Computed properties of Ti3MoSe6 (R-3)

This crystal was modelled from Zr3CrSe6 (R-3) by replacing Cr by Mo, then replacing Zr by Ti. Under r2SCAN, the cell relaxed in another spin state than its last run found. The relaxed state has a net moment of 0.0 μB per cell, against 2.7, and lies 0.109 eV per cell lower.

VASP relaxed the cell in r2SCAN, with PBE PAW potentials (Ti_sv, Se, Mo_sv), a 450 eV cutoff, Gaussian smearing of 0.1 eV. A copy was also relaxed with PBEsol (VASP) and the machine-learned potential SevenNet-l3i5.

Computing times, on virtual CPUs of a shared Intel Xeon server
Method | k-points | One run
r2SCAN (VASP) | 6×6×6 | not given
PBEsol (VASP) | 6×6×6 | not given
HSE06 (VASP) | 4×4×4 | not given
SevenNet-l3i5 | n/a | under 1 s on 1 CPU
PBEsol+DMFT (w2dynamics) | 6×6×6 | 9 min on 16 CPUs
One run is the wall time to compute the 10-atom cell from scratch, at fixed geometry with those k-points, plus any analysis of its bands, orbitals and charges, which differs between methods. DMFT's k-points and times are for primitive cells, which can have fewer atoms, and one run covers its bands and all the iterations of its loop.

r2SCAN tends to overstate a metal's moments. The density of states is a broadened average over interpolated bands, and can be 20% or more from the value at the Fermi level itself. The spins were started parallel, and another order may lie lower.

Property | r2SCAN | PBEsol | SevenNet-l3i5
Formation energy (eV/atom) | −1.136 | −1.008 | −1.007
Spin moment per atom (μB) | 0.27 | 0.06 | n/a
Volume per atom (Å³) | 20.59 | 19.11 | 20.44
Bulk modulus (GPa) | n/a | n/a | 66
Density of states at E_F (states/eV per atom) | 0.60 | 0.65 | n/a

It has no band gap in r2SCAN, and the states at the Fermi level are mainly Ti d. r2SCAN in the program GPAW has no result, as it didn't converge within the allowed steps. Dynamical mean-field theory (PBEsol+DMFT in w2dynamics; U = 3.2 eV and J = 0.53 eV on Mo d; U = 3.7 eV and J = 0.57 eV on Ti d; a static U of 3 eV on Se p) describes the paramagnet at 600 K. Such results depend on U and J, and some true Mott insulators stay metals. The paramagnet is a bad metal, in which d electrons of Mo scatter too strongly to form quasiparticles, so it has no mass enhancement. It has unscreened d moments of up to 1.3 μB.

At 0 K, SevenNet-l3i5 finds no imaginary vibration in a supercell of 80 atoms.

The crystal is trigonal (R-3). Its primitive cell in fractional coordinates:
a, b, c = 6.979, 6.979, 6.979 Å; α, β, γ = 53.87°, 53.87°, 53.87°
Mo 0 0 0
Se 0.5785 0.9181 0.2572
Se 0.4215 0.0819 0.7428
Se 0.9181 0.2572 0.5785
Se 0.0819 0.7428 0.4215
Se 0.2572 0.5785 0.9181
Se 0.7428 0.4215 0.0819
Ti 0.5 0.5 0.5
Ti 0.8363 0.8363 0.8363
Ti 0.1637 0.1637 0.1637